Monoclinic C6H6N2OTe2 from first principles

This crystal was modelled from C6H6N2OS2 (P21) by replacing S by Te.

Method
Structure relaxed by r2SCAN+D3(BJ) in our DFT code. Also run on that structure: the hybrid HSE06+D3(BJ) (our DFT code).

Computing times, on virtual CPUs of a shared AMD EPYC server
Method | k-points | One run
r2SCAN+D3(BJ) (our DFT code) | 3×5×2 | 1.7 min on 1 CPU
r2SCAN+D3(BJ) (VASP) | 3×5×2 | not given
revTPSS (VASP) | 3×5×2 | not given
MN12-SX (VASP) | 2×3×1 | not given
HSE06+D3(BJ) (our DFT code) | 2×4×2 | 2.5 min on 2 CPUs
One run is the wall time to compute the 34-atom cell from scratch, at fixed geometry with those k-points, plus any analysis of its bands, orbitals and charges, which differs between methods. Semilocal runs correct the energies, forces and stresses of HSE06+D3(BJ) (our DFT code) for a coarse k-mesh, and a single run's time leaves them out.

Spin-orbit coupling is left out of the properties listed below, though the crystal holds Te. The formation energy's elemental references include diamond-cubic C. The HSE06+D3(BJ) k-mesh is coarse, which can put its gap about 0.05 eV off.

Properties
Property | r2SCAN+D3(BJ) | HSE06+D3(BJ)
Band gap (eV) | 0.75 | 1.10
Formation energy (eV/atom) | 0.022 | n/a
Volume per atom (Å³) | 12.07 | n/a

In r2SCAN+D3(BJ) the gap is nearly direct; the valence edge is mainly Te p and N p. The machine-learned potential SevenNet-l3i5+D3(BJ) has no result, as it relaxes the parent to another structure.

Stability
At 0 K, rVV10 in our DFT code finds no imaginary vibration at the zone centre. In r2SCAN+D3(BJ) it is unstable against its elements.

Structure
The crystal is monoclinic, P21 (No. 4), with a = 9.631 Å, b = 4.536 Å, c = 9.895 Å, β = 108.4°. Its sites are H 2a (0.541, 0.081, 0.518), 2a (0.104, 0.068, 0.002), 2a (0.252, 0.330, 0.878), 2a (0.489, 0.206, 0.725), 2a (0.453, 0.661, 0.016), 2a (0.315, 0.368, 0.488); C 2a (0.224, 0.233, 0.210), 2a (0.724, 0.855, 0.008), 2a (0.389, 0.538, 0.070), 2a (0.344, 0.405, 0.290), 2a (0.423, 0.563, 0.216), 2a (0.193, 0.207, 0.063); N 2a (0.389, 0.413, 0.437), 2a (0.027, 0.855, 0.681); O 2a (0.217, 0.392, 0.628); Te 2a (0.079, 0.993, 0.292), 2a (0.798, 0.302, 0.367).